Computed properties of SnSi2Ge3C6 (Cm)

SnSi2Ge3C6 was built from SnSi5C6 (Cm; itself made from SiC by substitution) by replacing 60% of the Si by Ge in an ordered pattern.

Method
Structure relaxed by r2SCAN in the program VASP. Also run on that structure: the hybrid HSE06 (VASP). Relaxed separately: PBEsol (GPAW).

Computing times, on virtual CPUs of a shared Intel Xeon server
Method | k-points | One run
r2SCAN (VASP) | 8×5×8 | not given
r2SCAN (GPAW) | 8×5×8 | 9.4 min on 8 CPUs
PBEsol (GPAW) | 8×5×8 | 4.9 min on 4 CPUs
SCAN (VASP) | 8×5×8 | not given
HSE06 (VASP) | 5×3×5 | not given
One run is the wall time to compute the 12-atom cell from scratch, at fixed geometry with those k-points, plus any analysis of its bands, orbitals and charges, which differs between methods.

The formation energy's elemental references include diamond-cubic C.

Structure
The crystal is monoclinic (Cm). Its primitive cell in fractional coordinates:
a, b, c = 3.237, 5.616, 8.577 Å; α, β, γ = 109.04°, 100.88°, 90°
C 0.992 0.0099 0.984
C 0.4946 0.4758 0.9892
C 0.3372 0.6788 0.6743
C 0.8299 0.1551 0.6598
C 0.6681 0.3237 0.3362
C 0.1772 0.8548 0.3544
Ge 0.3726 0.3676 0.7453
Ge 0.2113 0.5433 0.4225
Ge 0.5395 0.2047 0.079
Si 0.8735 0.8784 0.7469
Si 0.7119 0.0459 0.4239
Sn 0.0422 0.7119 0.0845

Properties
Band gap (eV): r2SCAN gives 1.45, HSE06 gives 1.95, PBEsol gives 1.07
Formation energy (eV/atom): r2SCAN gives 0.221, PBEsol gives 0.288
Volume per atom (Å³): r2SCAN gives 12.04, PBEsol gives 12.06
Harmonic-mean electron mass (m_e): r2SCAN gives 0.312
Harmonic-mean hole mass (m_e): r2SCAN gives 0.42

In r2SCAN the gap is indirect; the valence edge is mainly C p. The tight-binding model GFN1-xTB disagrees on the harmonic-mean hole mass, giving 0.98 m_e.

Stability
At 0 K, the machine-learned potential PET-OMAD-S finds no imaginary vibration in a supercell of 24 atoms. In r2SCAN it is unstable against its elements.